Relaxed structures: MnFe4Ni

One point defect at a time was put into MnFe4Ni: Mn vacancy; Fe vacancy (next to 9 Fe, 1 Mn and 2 Ni); Fe vacancy (next to 9 Fe, 2 Mn and 1 Ni). The perfect cell has 36 atoms. Its lattice was held, and the atoms relaxed.

MnFe4Ni (P-1), spin-polarized, relaxed in PBEsol (doubtful):
{"group": "P-1", "cell": {"a": 2.454, "b": 4.218, "c": 6.429, "alpha": 71.32, "beta": 79.83, "gamma": 88.98}, "sites": [["Fe", "2i", 0.1628, 0.4984, 0.6646], ["Fe", "2i", 0.3352, 0.9991, 0.3401], ["Mn", "1e", 0.5, 0.5, 0], ["Ni", "1a", 0, 0, 0]]}

A neutral Fe vacancy (next to 9 Fe, 1 Mn and 2 Ni) in MnFe4Ni (P-1), 36-atom cell, spin-polarized, relaxed in PBEsol (doubtful):
35
Lattice="-4.898 3.6341 -3.9653 -6.4235 -3.7636 0.0374 -1.3328 7.3228 3.933" pbc="T T T"
Fe -7.334 1.167 -3.297
Fe -9.679 -1.328 -2.596
Fe -9.614 3.541 -2.622
Mn -5.619 2.38 -1.978
Mn -5.537 4.843 -1.995
Mn -5.557 7.282 -1.997
Fe -8.13 -0.056 -1.355
Fe -7.977 4.814 -1.353
Fe -1.667 1.236 -1.337
Fe -8.046 2.347 -1.338
Fe -4.007 -1.273 -0.615
Fe -3.988 1.177 -0.632
Fe -3.938 3.612 -0.626
Fe -10.308 4.77 -0.634
Fe -3.921 6.073 -0.637
Fe -10.306 7.269 -0.567
Ni -6.37 -1.326 0.022
Ni -6.369 1.125 -0.007
Ni -6.324 3.588 -0.006
Ni -6.292 6.039 -0.017
Ni -6.262 8.503 -0.027
Fe -2.37 -0.022 0.649
Fe -2.34 2.436 0.633
Fe -8.652 6.015 0.63
Fe -8.73 1.141 0.673
Fe -8.69 3.587 0.659
Fe -4.665 2.358 1.331
Fe -4.595 7.27 1.305
Fe -4.635 4.829 1.354
Mn -7.046 2.344 1.991
Mn -7.023 4.782 1.983
Mn -6.993 7.241 1.963
Fe -3.061 3.632 2.625
Fe -3.025 6.102 2.604
Ni -7.751 3.561 3.97
